Relaxed structures: VAu

Films of VAu with (100) faces were cut to different thicknesses. Each has the bulk's composition, and bare surfaces. Indices refer to the conventional cell of the ordered crystal (P21/m). On the cubic axes of the simpler crystal in which V and Au aren't told apart, (100) is of the type {110}. The in-plane lattice was held at the bulk's, and all atoms relaxed.

The (100) surface of VAu (P21/m), 5.5 Å film, relaxed in PBEsol:
8
Lattice="2.7417 0 0 0 8.0818 0 0 0 17.2023" pbc="T T F"
V 0.685 0.367 6.796
Au 0.685 5.287 6.911
Au 2.056 2.768 7.017
V 2.056 7.168 8.261
V 0.685 1.315 8.941
Au 0.685 5.715 10.185
Au 2.056 3.195 10.291
V 2.056 0.033 10.406

The (100) surface of VAu (P21/m), 5.5 Å film, relaxed in r2SCAN:
8
Lattice="2.7676 0 0 0 8.159 0 0 0 17.2023" pbc="T T F"
V 0.692 0.374 6.804
Au 0.692 5.365 6.874
Au 2.076 2.796 6.993
V 2.076 7.241 8.265
V 0.692 1.323 8.937
Au 0.692 5.768 10.209
Au 2.076 3.198 10.328
V 2.076 0.031 10.398

The (100) surface of VAu (P21/m), 8.2 Å film, relaxed in PBEsol:
12
Lattice="2.7417 0 0 0 8.0818 0 0 0 19.9324" pbc="T T F"
Au 0.685 5.4 6.65
V 0.685 0.661 6.978
Au 2.056 2.951 7.411
V 2.056 7.218 8.11
V 0.685 1.17 9.247
Au 0.685 5.414 9.546
Au 2.056 3.202 10.387
V 2.056 7.446 10.686
V 0.685 1.398 11.823
Au 0.685 5.666 12.521
V 2.056 7.955 12.954
Au 2.056 3.217 13.282

The (100) surface of VAu (P21/m), 10.9 Å film, relaxed in PBEsol:
16
Lattice="2.7417 0 0 0 8.0818 0 0 0 22.6624" pbc="T T F"
Au 0.685 6.402 6.209
V 0.685 0.898 7.055
Au 2.056 3.122 7.759
V 2.056 7.495 8.226
Au 0.685 5.338 9.086
V 0.685 1.34 9.439
Au 2.056 3.287 10.694
V 2.056 7.421 10.706
V 0.685 1.329 11.956
Au 0.685 5.463 11.968
V 2.056 7.41 13.223
Au 2.056 3.412 13.577
V 0.685 1.255 14.436
Au 0.685 5.628 14.903
V 2.056 7.852 15.607
Au 2.056 2.348 16.453

The (100) surface of VAu (P21/m), 10.9 Å film, relaxed in r2SCAN:
16
Lattice="2.7676 0 0 0 8.159 0 0 0 22.6624" pbc="T T F"
Au 0.692 6.687 6.003
V 0.692 0.959 7.055
Au 2.076 3.176 7.771
V 2.076 7.582 8.167
Au 0.692 5.423 9.037
V 0.692 1.346 9.44
Au 2.076 3.315 10.71
V 2.076 7.492 10.684
V 0.692 1.342 11.978
Au 0.692 5.519 11.952
V 2.076 7.488 13.223
Au 2.076 3.411 13.626
V 0.692 1.252 14.496
Au 0.692 5.658 14.891
V 2.076 7.874 15.607
Au 2.076 2.146 16.66
